Computed properties of Ru5CoAl4 (P4/mmm)

This crystal was derived from Ir5CoAl4 (P4/mmm) by replacing Ir by Ru.

Method
The geometry is from PBEsol (VASP, 500 eV cutoff) under symmetry constraints. Values from the machine-learned potential PET-OMat-S, r2SCAN (VASP) and BEEF-vdW (VASP) follow a separate relaxation.

Computing times, on virtual CPUs of a shared Intel Xeon server
Method | k-points | One run
PBEsol (VASP) | 10×10×2 | not given
BEEF-vdW (VASP) | 10×10×2 | not given
r2SCAN (VASP) | 10×10×2 | not given
PET-OMat-S | n/a | under 1 s on 1 CPU
PBEsol+DMFT (w2dynamics) | 12×12×2 | 16 min on 16 CPUs
One run is the wall time to compute the 10-atom cell from scratch, at fixed geometry with those k-points, plus any analysis of its bands, orbitals and charges, which differs between methods. DMFT's k-points and times are for primitive cells, which can have fewer atoms, and one run covers its bands and all the iterations of its loop.

BEEF-vdW is a GGA with nonlocal correlation for dispersion forces, fitted with surface chemistry in mind. The density of states is a broadened average over interpolated bands, and can be 20% or more from the value at the Fermi level itself. The spins were started parallel, and another order may lie lower.

Structure
data_Ru5CoAl4
_symmetry_space_group_name_H-M 'P4/mmm'
_symmetry_Int_Tables_number 123
_cell_length_a 2.948
_cell_length_b 2.948
_cell_length_c 14.88
_cell_angle_alpha 90
_cell_angle_beta 90
_cell_angle_gamma 90
loop_
_atom_site_label
_atom_site_fract_x
_atom_site_fract_y
_atom_site_fract_z
Al1 0 0 0.1992
Al2 0 0 0.3995
Co1 0 0 0
Ru1 0.5 0.5 0.5
Ru2 0.5 0.5 0.0948
Ru3 0.5 0.5 0.298

Stability
At 0 K, PET-OMat-S finds a vibration that is very soft or unstable.

Properties
Property | Method and value
Formation energy (eV/atom) | PBEsol gives −0.428, PET-OMat-S gives −0.432
Spin moment per atom (μB) | PBEsol gives 0.15, r2SCAN gives 0.41, BEEF-vdW gives 0.27
Volume per atom (Å³) | PBEsol gives 12.93, PET-OMat-S gives 13.33
Bulk modulus (GPa) | PET-OMat-S gives 196
Density of states at E_F (states/eV per atom) | PBEsol gives 0.92, r2SCAN gives 0.63, BEEF-vdW gives 0.98

It has no band gap in PBEsol, and the states at the Fermi level are mainly Ru d and Co d. Dynamical mean-field theory (PBEsol+DMFT in w2dynamics; U = 7.3 eV and J = 0.88 eV on Co d; U = 4.7 eV and J = 0.62 eV on Ru d) describes the paramagnet at 600 K. Such results depend on U and J. The paramagnet is a Fermi liquid. It has a mass enhancement of 1.6 and unscreened d moments of up to 1.0 μB.